NaIBr3 (P-1)

The starting structure is a calculated one from the Alexandria database (agm003717925).

PBEsol: plane-wave DFT (our DFT code), gave the structure
G0W0@r2SCAN: many-body GW (VASP), at the PBEsol geometry
PET-OMat-S: machine-learned potential, relaxed for itself

Computing times, on virtual CPUs of a shared AMD EPYC server
Method | k-points | One run
PBEsol (our DFT code) | 5×4×3 | 58 s on 1 CPU
r2SCAN (VASP) | 5×4×3 | not given
TM (VASP) | 5×4×3 | not given
HSE06 (our DFT code) | 3×2×2 | 53 s on 1 CPU
N12-SX (VASP) | 3×2×2 | not given
G0W0@r2SCAN (VASP) | 4×3×3 | not given
PET-OMat-S | n/a | under 1 s on 1 CPU
One run is the wall time to compute the 10-atom cell from scratch, at fixed geometry with those k-points, plus any analysis of its bands, orbitals and charges, which differs between methods. Semilocal runs correct the energies, forces and stresses of HSE06 (our DFT code) and N12-SX (VASP) for a coarse k-mesh, and a single run's time leaves them out.

The G0W0@r2SCAN k-mesh misses a band edge, which was reached by a step of 0.09 eV along the PBEsol bands. Spin-orbit coupling is left out of the properties listed below, though the crystal holds I. The formation energy's elemental references include the Br2 molecule and the I2 molecule.

The crystal is triclinic (P-1). Its primitive cell in fractional coordinates:
a, b, c = 6.116, 7.44, 8.56 Å; α, β, γ = 76.26°, 70.18°, 71.49°
Na 0.178 0.4338 0.1916
Na 0.822 0.5662 0.8084
Br 0.1131 0.2867 0.5612
Br 0.8869 0.7133 0.4388
Br 0.2917 0.0295 0.0937
Br 0.7083 0.9705 0.9063
Br 0.3306 0.537 0.8205
Br 0.6694 0.463 0.1795
I 0.2214 0.9172 0.6827
I 0.7786 0.0828 0.3173

Na has 6 Br at 2.97 to 3.12 Å; I has 3 Br at 2.65 to 3.03 Å.

Property | Method and value
Band gap (eV) | PBEsol gives 1.57, G0W0@r2SCAN gives 3.31
Formation energy (eV/atom) | PBEsol gives −0.840, PET-OMat-S gives −0.822
Volume per atom (Å³) | PBEsol gives 34.38, PET-OMat-S gives 37.92
Bulk modulus (GPa) | PET-OMat-S gives 8
Highest TO phonon at Γ (cm⁻¹) | PBEsol gives 209, PET-OMat-S gives 200

In PBEsol the gap is indirect; the valence edge is mainly Br p and I p; the conduction edge is mainly I p and Br p.

At 0 K, PBEsol finds almost no stiffness against one strain.